Ba3InO4F (I4/mcm)

This crystal was built from Sr3AlO4F (I4/mcm) by replacing Sr by Ba, then replacing Al by In.

The geometry is from HSE06 (our DFT code, 420 eV cutoff) under symmetry constraints. Single-point runs followed with SCAN (GPAW). Values from r2SCAN (our DFT code) and the machine-learned potential SevenNet-l3i5 follow a separate relaxation.

Computing times, on virtual CPUs of a shared AMD EPYC server
Method | k-points | One run
HSE06 (our DFT code) | 4×4×4 | 60 s on 4 CPUs
r2SCAN (our DFT code) | 4×4×4 | 55 s on 1 CPU
SCAN (GPAW) | 4×4×4 | not given
DD-r2SCANH (our DFT code) | 3×3×3 | 86 s on 2 CPUs
HSE06+BSE (VASP) | 4×4×4 | not given
SevenNet-l3i5 | n/a | under 1 s on 1 CPU
One run is the wall time to compute the 18-atom cell from scratch, at fixed geometry with those k-points, plus any analysis of its bands, orbitals and charges, which differs between methods. One run of DD-r2SCANH (our DFT code) leaves out the run for its permittivity. The time of a method with +BSE in its name includes its semilocal bands and screening, but not the run whose gap it borrows.

Property | Method and value
Band gap (eV) | HSE06 gives 4.75, r2SCAN gives 3.80, SCAN gives 3.74
Formation energy (eV/atom) | HSE06 gives −2.577, r2SCAN gives −2.783, SevenNet-l3i5 gives −2.511
Volume per atom (Å³) | HSE06 gives 18.13, r2SCAN gives 18.14, SevenNet-l3i5 gives 19.02
Bulk modulus (GPa) | SevenNet-l3i5 gives 68
Harmonic-mean electron mass (m_e) | r2SCAN gives 0.467
Shear modulus (GPa) | SevenNet-l3i5 gives 23
Debye temperature from elasticity (K) | SevenNet-l3i5 gives 249
Highest TO phonon at Γ (cm⁻¹) | HSE06 gives 610, r2SCAN gives 603, SevenNet-l3i5 gives 577

In HSE06 the gap is nearly direct. The hybrid DD-r2SCANH in our DFT code disagrees on the band gap, giving 6.01 eV. Excitons were added by the Bethe-Salpeter equation (HSE06+BSE, in VASP), on PBEsol bands moved rigidly to the gap of HSE06. The equation's k-mesh and limited bands can put its refractive index 5% off, or 10% near the absorption edge. HSE06's gap is often 1 to 3 eV too narrow in a wide-gap crystal, and about 1 eV in a thin film, which puts the excitons too low by as much, and an index up to 15% too high. In HSE06+BSE, the mean refractive index at 589 nm is 2.05.

At 0 K, HSE06 finds it unstable, with imaginary vibration at the zone centre (down to 56i cm⁻¹).

data_Ba3InO4F
_symmetry_space_group_name_H-M 'I4/mcm'
_symmetry_Int_Tables_number 140
_cell_length_a 7.258
_cell_length_b 7.258
_cell_length_c 12.386
_cell_angle_alpha 90
_cell_angle_beta 90
_cell_angle_gamma 90
loop_
_atom_site_label
_atom_site_fract_x
_atom_site_fract_y
_atom_site_fract_z
O1 0.1524 0.3476 0.1423
F1 0 0 0
In1 0 0.5 0.25
Ba1 0 0 0.25
Ba2 0.3315 0.1685 0